Relaxed structures: RuCo2PtAl4

Biaxial strain was applied to RuCo2PtAl4 in the (001) plane. Positive strain is tensile. Indices refer to the conventional cell of the ordered crystal (Cmmm). On the tetragonal axes of the simpler crystal in which Ru and Pt aren't told apart, (001) is of the type {100}. The atoms and the rest of the lattice relaxed, so that the only stress is the imposed one.

RuCo2PtAl4 (Cmmm), relaxed in LDA (SIESTA):
{"group": "Cmmm", "cell": {"a": 5.738, "b": 11.422, "c": 2.973}, "sites": [["Al", "8p", 0.2402, 0.1326, 0], ["Co", "4j", 0, 0.2553, 0.5], ["Pt", "2c", 0, 0.5, 0.5], ["Ru", "2d", 0, 0, 0.5]]}

RuCo2PtAl4 (Cmmm), -0.5% biaxial strain in the (001) plane, relaxed in PBEsol (VASP):
{"group": "Cmmm", "cell": {"a": 5.753, "b": 11.45, "c": 3.013}, "sites": [["Al", "8p", 0.2406, 0.1321, 0], ["Co", "4j", 0, 0.255, 0.5], ["Pt", "2c", 0, 0.5, 0.5], ["Ru", "2d", 0, 0, 0.5]]}

RuCo2PtAl4 (Cmmm), -0.5% biaxial strain in the (001) plane, relaxed in LDA (SIESTA):
{"group": "Cmmm", "cell": {"a": 5.709, "b": 11.365, "c": 2.99}, "sites": [["Al", "8p", 0.2405, 0.1326, 0], ["Co", "4j", 0, 0.2552, 0.5], ["Pt", "2c", 0, 0.5, 0.5], ["Ru", "2d", 0, 0, 0.5]]}

RuCo2PtAl4 (Cmmm), -1% biaxial strain in the (001) plane, relaxed in PBEsol (VASP):
{"group": "Cmmm", "cell": {"a": 5.724, "b": 11.392, "c": 3.029}, "sites": [["Al", "8p", 0.2409, 0.1321, 0], ["Co", "4j", 0, 0.255, 0.5], ["Pt", "2c", 0, 0.5, 0.5], ["Ru", "2d", 0, 0, 0.5]]}

RuCo2PtAl4 (Cmmm), -1% biaxial strain in the (001) plane, relaxed in LDA (SIESTA):
{"group": "Cmmm", "cell": {"a": 5.68, "b": 11.308, "c": 3.006}, "sites": [["Al", "8p", 0.2408, 0.1326, 0], ["Co", "4j", 0, 0.2551, 0.5], ["Pt", "2c", 0, 0.5, 0.5], ["Ru", "2d", 0, 0, 0.5]]}

RuCo2PtAl4 (Cmmm), -1.5% biaxial strain in the (001) plane, relaxed in PBEsol (VASP):
{"group": "Cmmm", "cell": {"a": 5.695, "b": 11.335, "c": 3.046}, "sites": [["Al", "8p", 0.2411, 0.1321, 0], ["Co", "4j", 0, 0.2549, 0.5], ["Pt", "2c", 0, 0.5, 0.5], ["Ru", "2d", 0, 0, 0.5]]}

RuCo2PtAl4 (Cmmm), -1.5% biaxial strain in the (001) plane, relaxed in LDA (SIESTA):
{"group": "Cmmm", "cell": {"a": 5.651, "b": 11.251, "c": 3.023}, "sites": [["Al", "8p", 0.2411, 0.1326, 0], ["Co", "4j", 0, 0.2549, 0.5], ["Pt", "2c", 0, 0.5, 0.5], ["Ru", "2d", 0, 0, 0.5]]}

RuCo2PtAl4 (Cmmm), -1.5% biaxial strain in the (001) plane, other dimensions held, relaxed in PBEsol (VASP):
{"group": "Cmmm", "cell": {"a": 5.695, "b": 11.335, "c": 2.997}, "sites": [["Al", "8p", 0.2408, 0.1323, 0], ["Co", "4j", 0, 0.2549, 0.5], ["Pt", "2c", 0, 0.5, 0.5], ["Ru", "2d", 0, 0, 0.5]]}

RuCo2PtAl4 (Cmmm), -1.5% biaxial strain in the (001) plane, other dimensions held, relaxed in LDA (SIESTA):
{"group": "Cmmm", "cell": {"a": 5.651, "b": 11.251, "c": 2.973}, "sites": [["Al", "8p", 0.2407, 0.1328, 0], ["Co", "4j", 0, 0.255, 0.5], ["Pt", "2c", 0, 0.5, 0.5], ["Ru", "2d", 0, 0, 0.5]]}
